Relaxed structures: GeSiC2

In GeSiC2, a fraction x of the Ge atoms was replaced by Sn. Every composition used one cell of 12 atoms with 3 of these sites, and the atoms and the lattice relaxed.

SnGe2Si3C6 (P-62m), relaxed in LDA (GPAW):
{"group": "P-62m", "cell": {"a": 5.559, "c": 6.685}, "sites": [["C", "1b", 0, 0, 0.5], ["C", "2d", "1/3", "2/3", 0.5], ["C", "3f", 0, 0.3539, 0], ["Ge", "2c", "1/3", "2/3", 0], ["Si", "3g", 0, 0.6652, 0.5], ["Sn", "1a", 0, 0, 0]]}

SnGe2Si3C6 (P-62m), relaxed in r2SCAN+rVV10 (our DFT code):
{"group": "P-62m", "cell": {"a": 5.569, "c": 6.986}, "sites": [["C", "1b", 0, 0, 0.5], ["C", "2d", "1/3", "2/3", 0.5], ["C", "3f", 0, 0.3568, 0], ["Ge", "2c", "1/3", "2/3", 0], ["Si", "3g", 0, 0.6653, 0.5], ["Sn", "1a", 0, 0, 0]]}

Sn2GeSi3C6 (P-62m), unstable to distortion according to a learned potential, relaxed in r2SCAN+rVV10 (our DFT code):
{"group": "P-62m", "cell": {"a": 5.695, "c": 6.965}, "sites": [["C", "1b", 0, 0, 0.5], ["C", "2d", "1/3", "2/3", 0.5], ["C", "3f", 0, 0.3114, 0], ["Ge", "1a", 0, 0, 0], ["Si", "3g", 0, 0.6682, 0.5], ["Sn", "2c", "1/3", "2/3", 0]]}

Sn2GeSi3C6 (P-62m), unstable to distortion according to a learned potential, relaxed in LDA (CP2K):
{"group": "P-62m", "cell": {"a": 5.621, "c": 6.873}, "sites": [["C", "1b", 0, 0, 0.5], ["C", "2d", "1/3", "2/3", 0.5], ["C", "3f", 0, 0.3126, 0], ["Ge", "1a", 0, 0, 0], ["Si", "3g", 0, 0.6679, 0.5], ["Sn", "2c", "1/3", "2/3", 0]]}

SnSiC2 (P-6m2), relaxed in rVV10 (our DFT code):
{"group": "P-6m2", "cell": {"a": 3.404, "c": 7.167}, "sites": [["C", "1b", 0, 0, 0.5], ["C", "1e", "2/3", "1/3", 0], ["Si", "1d", "1/3", "2/3", 0.5], ["Sn", "1a", 0, 0, 0]]}

SnSiC2 (P-6m2), relaxed in LDA (GPAW):
{"group": "P-6m2", "cell": {"a": 3.344, "c": 6.67}, "sites": [["C", "1b", 0, 0, 0.5], ["C", "1e", "2/3", "1/3", 0], ["Si", "1d", "1/3", "2/3", 0.5], ["Sn", "1a", 0, 0, 0]]}
